Trigonal Ga3Al3N5Sb from first principles

Ga3Al3N5Sb was built from Ga3Al3As5Sb (P3m1; itself made from GaAs by substitution) by replacing As by N.

PBE: plane-wave DFT (Quantum ESPRESSO), gave the structure
PET-OMat-S: machine-learned potential, relaxed for itself

Computing times, on virtual CPUs of a shared server
Method | k-points | One run
PBE (Quantum ESPRESSO) | 11×11×2 | 4.8 min on 8 CPUs
r2SCAN+D3(BJ) (VASP) | 11×11×2 | not given
HSE06 (VASP) | 6×6×1 | not given
PET-OMat-S | n/a | under 1 s on 1 CPU
One run is the wall time to compute the 12-atom cell from scratch, at fixed geometry with those k-points, plus any analysis of its bands, orbitals and charges, which differs between methods.

An atom moved by 1.4 Å as the cell relaxed, so its bonds may not be those that it was built with. A machine-learned potential finds that this structure, once disturbed, distorts and gains at least 17 meV per atom. The density of states is a broadened average over interpolated bands, and can be 20% or more from the value at the Fermi level itself.

The crystal is trigonal (P3m1). Its primitive cell in POSCAR format:
Ga3Al3N5Sb
1.0
3.1697 0 0
-1.5848 2.745 0
0 0 19.0085
Al Ga N Sb
3 3 5 1
Direct
0.6667 0.3333 0.2955
0.6667 0.3333 0.7526
0 0 0.8853
0 0 0.1603
0 0 0.4328
0.6667 0.3333 0.0212
0.6667 0.3333 0.1247
0 0 0.2642
0.6667 0.3333 0.3955
0.6667 0.3333 0.854
0 0 0.9853
0 0 0.5766

At 0 K, PET-OMat-S finds it unstable against strain.

Method | Formation energy (eV/atom) | Volume per atom (Å³) | Density of states within 0.4 eV of E_F (states/eV per atom)
PBE | −0.622 | 13.78 | 0.11
PET-OMat-S | −0.675 | 13.66 | n/a

It has no band gap in PBE.